Computed properties of Ba2CuAgSb2 (P-3m1)

Ba2CuAgSb2 was modelled from BaCuSb (P63/mmc) by making a 2 + 2 superlattice of Cu and Ag (0001) planes.

Structure relaxed by r2SCAN in the program VASP. Relaxed separately: the hybrid HSE06 (VASP), PBEsol (VASP) and the machine-learned potential PET-OMat-S.

Computing times, on virtual CPUs of a shared AMD EPYC server
Method | k-points | One run
r2SCAN (VASP) | 7×7×2 | 4.1 min on 16 CPUs
PBEsol (VASP) | 7×7×2 | 6.2 min on 2 CPUs
HSE06 (VASP) | 3×3×1 | 3.8 min on 16 CPUs
PET-OMat-S | n/a | under 1 s on 1 CPU
One run is the wall time to compute the 12-atom cell from scratch, at fixed geometry with those k-points, plus any analysis of its bands, orbitals and charges, which differs between methods. Semilocal runs correct the energies, forces and stresses of HSE06 (VASP) for a coarse k-mesh, and a single run's time leaves them out.

Spin-orbit coupling is left out of the properties listed below, though the crystal holds Sb. The HSE06 k-mesh is coarse, which can put its gap about 0.1 eV off.

The crystal is trigonal, P-3m1 (No. 164), with a = 4.745 Å, c = 18.858 Å. Its sites are Ag 2d (2/3, 1/3, 0.1260); Cu 2d (1/3, 2/3, 0.3761); Sb 2d (1/3, 2/3, 0.1259), 2d (2/3, 1/3, 0.3759); Ba 2c (0, 0, 0.2519), 1a (0, 0, 0), 1b (0, 0, 1/2).

At 0 K, PBEsol finds no imaginary vibration at the zone centre.

Band gap (eV): r2SCAN gives 0.15, HSE06 gives 0.49, PBEsol gives 0.00
Formation energy (eV/atom): r2SCAN gives −0.873, HSE06 gives −0.890, PBEsol gives −0.736, PET-OMat-S gives −0.712
Volume per atom (Å³): r2SCAN gives 30.64, HSE06 gives 30.78, PBEsol gives 29.30, PET-OMat-S gives 31.13
Bulk modulus (GPa): r2SCAN gives 46, PBEsol gives 48, PET-OMat-S gives 41
Harmonic-mean electron mass (m_e): HSE06 gives 0.292
Harmonic-mean hole mass (m_e): HSE06 gives 0.12
Shear modulus (GPa): r2SCAN gives 30, PBEsol gives 29, PET-OMat-S gives 25
Debye temperature from elasticity (K): r2SCAN gives 231, PBEsol gives 227, PET-OMat-S gives 214